Relaxed structures: NbMoO5

In NbMoO5, a fraction x of the Mo atoms was replaced by W. Every composition used one cell of 14 atoms with 2 of these sites, and the atoms and the lattice relaxed.

NbMoO5 (P4/nmm), relaxed in MS0 (VASP):
{"group": "P4/nmm", "origin": 2, "cell": {"a": 6.967, "c": 4.083}, "sites": [["Mo", "2a", 0.25, 0.75, 0], ["Nb", "2c", 0.25, 0.25, 0.6829], ["O", "2c", 0.25, 0.25, 0.2465], ["O", "8i", 0.0357, 0.75, 0.2444]]}

NbMoO5 (P4/nmm), relaxed in WC (SIESTA):
{"group": "P4/nmm", "origin": 2, "cell": {"a": 7.018, "c": 3.951}, "sites": [["Mo", "2a", 0.25, 0.75, 0], ["Nb", "2c", 0.25, 0.25, 0.701], ["O", "2c", 0.25, 0.25, 0.2324], ["O", "8i", 0.0358, 0.75, 0.2511]]}

Nb2MoWO10 (P-4m2), relaxed in MS0 (VASP):
{"group": "P-4m2", "cell": {"a": 6.981, "c": 4.094}, "sites": [["Mo", "1a", 0, 0, 0], ["Nb", "2g", 0, 0.5, 0.6809], ["O", "2g", 0, 0.5, 0.2463], ["O", "4j", 0, 0.2168, 0.7578], ["O", "4k", 0.2882, 0.5, 0.7522], ["W", "1b", 0.5, 0.5, 0]]}

Nb2MoWO10 (P-4m2), relaxed in WC (SIESTA):
{"group": "P-4m2", "cell": {"a": 7.031, "c": 3.949}, "sites": [["Mo", "1a", 0, 0, 0], ["Nb", "2g", 0, 0.5, 0.7003], ["O", "2g", 0, 0.5, 0.2313], ["O", "4j", 0, 0.2158, 0.7502], ["O", "4k", 0.2879, 0.5, 0.7459], ["W", "1b", 0.5, 0.5, 0]]}

NbWO5 (P4/nmm), relaxed in PBEsol (VASP):
{"group": "P4/nmm", "origin": 2, "cell": {"a": 7.053, "c": 3.95}, "sites": [["Nb", "2c", 0.25, 0.25, 0.7007], ["O", "2c", 0.25, 0.25, 0.2347], ["O", "8i", 0.035, 0.75, 0.2485], ["W", "2a", 0.25, 0.75, 0]]}

NbWO5 (P4/nmm), relaxed in MS0 (VASP):
{"group": "P4/nmm", "origin": 2, "cell": {"a": 7.001, "c": 4.091}, "sites": [["Nb", "2c", 0.25, 0.25, 0.6795], ["O", "2c", 0.25, 0.25, 0.2442], ["O", "8i", 0.0362, 0.75, 0.2456], ["W", "2a", 0.25, 0.75, 0]]}

NbWO5 (P4/nmm), relaxed in WC (SIESTA):
{"group": "P4/nmm", "origin": 2, "cell": {"a": 7.048, "c": 3.943}, "sites": [["Nb", "2c", 0.25, 0.25, 0.701], ["O", "2c", 0.25, 0.25, 0.2297], ["O", "8i", 0.0364, 0.75, 0.2523], ["W", "2a", 0.25, 0.75, 0]]}
